Relaxed structures: Ge2Al2S5

Sheets with different numbers of (0001) layers were taken from layered Ge2Al2S5, stacked as in the bulk. Indices refer to the conventional cell of the ordered crystal (P-3m1). Each sheet stands free in vacuum, and its atoms and in-plane lattice relaxed.

A sheet of Ge2Al2S5 (P-3m1), 1 layer, relaxed in rev-vdW-DF2 (VASP):
9
Lattice="3.6158 0 0 -1.8079 3.1314 0 0 0 24.9713" pbc="T T F"
S 0 2.088 6.482
Al 0 0 7.562
S 1.808 1.044 9.182
Ge 0 2.088 10.852
S 0 0 12.486
Ge 1.808 1.044 14.119
S 0 2.088 15.789
Al 0 0 17.41
S 1.808 1.044 18.489
